Relaxed structures: AgBC4N4

In AgBC4N4, one Ag atom in 4 was replaced by Cr or Ru. All runs used one cell of 40 atoms, in which the atoms and the lattice relaxed.

Cr substituting for Ag in AgBC4N4 (P-43m), 1 in 4, spin-polarized, relaxed in r2SCAN:
{"group": "I-43m", "cell": {"a": 11.365}, "sites": [["Ag", "6b", 0, 0, 0.5], ["B", "8c", 0.2426, 0.2426, 0.7574], ["C", "8c", 0.1623, 0.1623, 0.8377], ["C", "24g", 0.1637, 0.3239, 0.6761], ["Cr", "2a", 0, 0, 0], ["N", "8c", 0.1035, 0.1035, 0.8965], ["N", "24g", 0.1082, 0.3838, 0.6162]]}

Cr substituting for Ag in AgBC4N4 (P-43m), 1 in 4, spin-polarized, relaxed in PBEsol:
{"group": "I-43m", "cell": {"a": 11.263}, "sites": [["Ag", "6b", 0, 0, 0.5], ["B", "8c", 0.2429, 0.2429, 0.7571], ["C", "8c", 0.1621, 0.1621, 0.8379], ["C", "24g", 0.1636, 0.3249, 0.6751], ["Cr", "2a", 0, 0, 0], ["N", "8c", 0.1023, 0.1023, 0.8977], ["N", "24g", 0.1075, 0.3858, 0.6142]]}

Cr substituting for Ag in AgBC4N4 (P-43m), 1 in 4, spin-polarized, relaxed in r2SCAN+rVV10:
{"group": "I-43m", "cell": {"a": 11.316}, "sites": [["Ag", "6b", 0, 0, 0.5], ["B", "8c", 0.2428, 0.2428, 0.7572], ["C", "8c", 0.1624, 0.1624, 0.8376], ["C", "24g", 0.1636, 0.3243, 0.6757], ["Cr", "2a", 0, 0, 0], ["N", "8c", 0.1033, 0.1033, 0.8967], ["N", "24g", 0.1079, 0.3844, 0.6156]]}

Cr substituting for Ag in AgBC4N4 (P-43m), 1 in 4, spin-polarized, relaxed in HSE06:
{"group": "I-43m", "cell": {"a": 11.458}, "sites": [["Ag", "6b", 0, 0, 0.5], ["B", "8c", 0.2432, 0.2432, 0.7568], ["C", "8c", 0.1634, 0.1634, 0.8366], ["C", "24g", 0.1647, 0.3237, 0.6763], ["Cr", "2a", 0, 0, 0], ["N", "8c", 0.1054, 0.1054, 0.8946], ["N", "24g", 0.1095, 0.3827, 0.6173]]}

Ru substituting for Ag in AgBC4N4 (P-43m), 1 in 4, spin-polarized, relaxed in r2SCAN:
{"group": "I-43m", "cell": {"a": 11.382}, "sites": [["Ag", "6b", 0, 0, 0.5], ["B", "8c", 0.2436, 0.2436, 0.7564], ["C", "8c", 0.1635, 0.1635, 0.8365], ["C", "24g", 0.1647, 0.3247, 0.6753], ["N", "8c", 0.1048, 0.1048, 0.8952], ["N", "24g", 0.109, 0.3844, 0.6156], ["Ru", "2a", 0, 0, 0]]}

Ru substituting for Ag in AgBC4N4 (P-43m), 1 in 4, spin-polarized, relaxed in PBEsol:
{"group": "I-43m", "cell": {"a": 11.268}, "sites": [["Ag", "6b", 0, 0, 0.5], ["B", "8c", 0.2431, 0.2431, 0.7569], ["C", "8c", 0.1624, 0.1624, 0.8376], ["C", "24g", 0.1638, 0.3251, 0.6749], ["N", "8c", 0.1025, 0.1025, 0.8975], ["N", "24g", 0.1076, 0.3859, 0.6141], ["Ru", "2a", 0, 0, 0]]}

Ru substituting for Ag in AgBC4N4 (P-43m), 1 in 4, spin-polarized, relaxed in r2SCAN+rVV10:
{"group": "I-43m", "cell": {"a": 11.334}, "sites": [["Ag", "6b", 0, 0, 0.5], ["B", "8c", 0.2439, 0.2439, 0.7561], ["C", "8c", 0.1636, 0.1636, 0.8364], ["C", "24g", 0.1647, 0.3252, 0.6748], ["N", "8c", 0.1046, 0.1046, 0.8954], ["N", "24g", 0.1088, 0.3851, 0.6149], ["Ru", "2a", 0, 0, 0]]}

Ru substituting for Ag in AgBC4N4 (P-43m), 1 in 4, spin-polarized, relaxed in HSE06:
{"group": "I-43m", "cell": {"a": 11.467}, "sites": [["Ag", "6b", 0, 0, 0.5], ["B", "8c", 0.2436, 0.2436, 0.7564], ["C", "8c", 0.1639, 0.1639, 0.8361], ["C", "24g", 0.1651, 0.3241, 0.6759], ["N", "8c", 0.106, 0.106, 0.894], ["N", "24g", 0.1099, 0.383, 0.617], ["Ru", "2a", 0, 0, 0]]}
